Crystal record: CaCuF6 (R-3)

The starting structure is a calculated one from the Alexandria database (agm002148281).

How was it computed?
The geometry is from r2SCAN (our DFT code, 500 eV cutoff) under symmetry constraints. Values from the hybrid HSE06 (our DFT code) and PBEsol (our DFT code) follow a separate relaxation.

Computing times, on virtual CPUs of a shared AMD EPYC server
Method | k-points | One run
r2SCAN (our DFT code) | 9×9×9 | 1.7 min on 1 CPU
PBEsol (our DFT code) | 9×9×9 | 72 s on 1 CPU
MS1 (VASP) | 9×9×9 | not given
r2SCAN+D3(BJ)-ATM (our DFT code) | 9×9×9 | 70 s on 1 CPU
HSE06 (our DFT code) | 7×7×7 | 48 s on 8 CPUs
HSE06 (VASP) | 5×5×5 | not given
One run is the wall time to compute the 8-atom cell from scratch, at fixed geometry with those k-points, plus any analysis of its bands, orbitals and charges, which differs between methods.

r2SCAN tends to overstate a metal's moments. HSE06 tends to make a metal's bands too wide and its moments too large, so a GGA is often nearer to measurement. The density of states is a broadened average over interpolated bands, and can be 20% or more from the value at the Fermi level itself. Bulk CaCuF6 was computed with parallel spins. At its relaxed geometry under PBEsol, the lower of two antiparallel starts ends within 15 meV per magnetic atom, so the true order is left open. That test may not hold for r2SCAN, which finds much larger moments. The k-mesh alone can make changes of about 3% in the density of states, so its trend here is hardly resolved. A review of the runs doubts the density of states, as the average over energy may be far from the value at the Fermi level itself, and can even change the other way. A review of the runs doubts the band gap and density of states from HSE06 (our DFT code), as the run may have ended in a false, metastable or unconverged electronic or spin state.

Where are the atoms?
Trigonal, R-3 (No. 148, hexagonal axes), with a = 5.017 Å, c = 14.198 Å
F 18f (0.0272, 0.3867, 0.0919)
Ca 3a (0, 0, 0)
Cu 3b (0, 0, 1/2)

What is known of its stability?
At 0 K, r2SCAN finds it unstable, with imaginary vibration at the zone centre (down to 361i cm⁻¹).

What does the calculation predict?
Property | Method and value
Formation energy (eV/atom) | r2SCAN gives −2.355, HSE06 gives −2.080, PBEsol gives −2.121
Spin moment per atom (μB) | r2SCAN gives 0.12, HSE06 gives 0.12, PBEsol gives 0.12
Volume per atom (Å³) | r2SCAN gives 12.89, HSE06 gives 14.03, PBEsol gives 13.17
Density of states at E_F (states/eV per atom) | r2SCAN gives 0.65, HSE06 gives 0.61, PBEsol gives 0.66

It has no band gap in r2SCAN, and the states at the Fermi level are mainly F p and Cu d. It has none in HSE06 either. The hybrid HISS in our DFT code has no result, as its electronic state failed the program's own checks. PBEsol+DMFT in the program w2dynamics has no result, as its self-consistent loop didn't settle.